HfMoCP (P3m1)

This crystal was built from HfMoCN (P3m1; itself made from TaN by substitution) by replacing N by P.

Method
We optimised the atoms and lattice with plane-wave LDA in VASP, keeping the symmetry. For comparison we relaxed it with the machine-learned potential PET-OMAD-S.

Computing times, on virtual CPUs of a shared server
Method | k-points | One run
LDA (VASP) | 15×15×7 | 3.2 min on 1 CPU
r2SCAN (VASP) | 15×15×7 | 13 min on 1 CPU
PET-OMAD-S | n/a | under 1 s on 1 CPU
One run is the wall time to compute the 4-atom cell from scratch, at fixed geometry with those k-points, plus any analysis of its bands, orbitals and charges, which differs between methods.

The density of states is a broadened average over interpolated bands, and can be 20% or more from the value at the Fermi level itself. The formation energy's elemental references include diamond-cubic C and orthorhombic P. The Fermi velocity is from interpolated bands, which at times puts it 10 to 20% too low.

Structure
The crystal is trigonal, P3m1 (No. 156), with a = 3.102 Å, c = 6.343 Å. Its sites are C 1a (0, 0, 0.018); P 1a (0, 0, 0.478); Mo 1b (1/3, 2/3, 0.222); Hf 1b (1/3, 2/3, 0.783).

Properties
Property | LDA | PET-OMAD-S
Formation energy (eV/atom) | −0.563 | n/a
Volume per atom (Å³) | 13.22 | 13.41
Bulk modulus (GPa) | n/a | 212
Density of states at E_F (states/eV per atom) | 0.42 | n/a
Mean Fermi velocity (10⁵ m/s) | 3.3 | n/a

It has no band gap in LDA, and the states at the Fermi level are mainly Hf d and Mo d.

Stability
At 0 K, PET-OMAD-S finds no imaginary vibration in a supercell of 16 atoms.